Relaxed structures: MgCdZn2Te4

In MgCdZn2Te4, every Te atom was replaced by S or Se. Each began in the structure of MgCdZn2Te4, and the atoms and the lattice relaxed within its symmetry.

MgCdZn2Te4 (Pm), relaxed in PBE+SOC (SIESTA):
{"group": "Pm", "cell": {"a": 7.833, "b": 4.532, "c": 7.876, "beta": 109.3}, "sites": [["Cd", "1a", 0.0003, 0, 0.003], ["Mg", "1b", 0.5022, 0.5, 0.0031], ["Te", "1a", 0.1291, 0, 0.3879], ["Te", "1a", 0.6169, 0, 0.8628], ["Te", "1b", 0.1246, 0.5, 0.8614], ["Te", "1b", 0.6281, 0.5, 0.3849], ["Zn", "1a", 0.5, 0, 0.4986], ["Zn", "1b", 0.9988, 0.5, 0.4982]]}

MgCdZn2S4 (Pm), relaxed in PBEsol (VASP):
{"group": "Pm", "cell": {"a": 6.761, "b": 3.916, "c": 6.835, "beta": 109.15}, "sites": [["Cd", "1a", 0.9998, 0, 0.0036], ["Mg", "1b", 0.5032, 0.5, 0.0034], ["S", "1a", 0.1303, 0, 0.3919], ["S", "1a", 0.6112, 0, 0.8598], ["S", "1b", 0.1279, 0.5, 0.8566], ["S", "1b", 0.628, 0.5, 0.3849], ["Zn", "1a", 0.5008, 0, 0.5004], ["Zn", "1b", 0.9987, 0.5, 0.4993]]}

MgCdZn2S4 (Pm), relaxed in PBE+SOC (SIESTA):
{"group": "Pm", "cell": {"a": 6.906, "b": 3.998, "c": 6.959, "beta": 109.2}, "sites": [["Cd", "1a", 0.9995, 0, 0.0031], ["Mg", "1b", 0.5018, 0.5, 0.0016], ["S", "1a", 0.1305, 0, 0.3913], ["S", "1a", 0.6119, 0, 0.8625], ["S", "1b", 0.1282, 0.5, 0.8591], ["S", "1b", 0.6276, 0.5, 0.3822], ["Zn", "1a", 0.5017, 0, 0.5008], ["Zn", "1b", 0.9988, 0.5, 0.4994]]}

MgCdZn2Se4 (Pm), relaxed in PBEsol (VASP):
{"group": "Pm", "cell": {"a": 7.098, "b": 4.112, "c": 7.172, "beta": 109.15}, "sites": [["Cd", "1a", 0.9997, 0, 0.0032], ["Mg", "1b", 0.5035, 0.5, 0.0038], ["Se", "1a", 0.1298, 0, 0.3905], ["Se", "1a", 0.6125, 0, 0.8602], ["Se", "1b", 0.127, 0.5, 0.858], ["Se", "1b", 0.6282, 0.5, 0.3853], ["Zn", "1a", 0.5005, 0, 0.4998], ["Zn", "1b", 0.9988, 0.5, 0.4992]]}

MgCdZn2Se4 (Pm), relaxed in PBE+SOC (SIESTA):
{"group": "Pm", "cell": {"a": 7.273, "b": 4.21, "c": 7.304, "beta": 109.28}, "sites": [["Cd", "1a", 0.9995, 0, 0.003], ["Mg", "1b", 0.5018, 0.5, 0.0013], ["Se", "1a", 0.1303, 0, 0.3907], ["Se", "1a", 0.6135, 0, 0.8633], ["Se", "1b", 0.1273, 0.5, 0.8607], ["Se", "1b", 0.6277, 0.5, 0.3826], ["Zn", "1a", 0.5013, 0, 0.4997], ["Zn", "1b", 0.9985, 0.5, 0.4987]]}
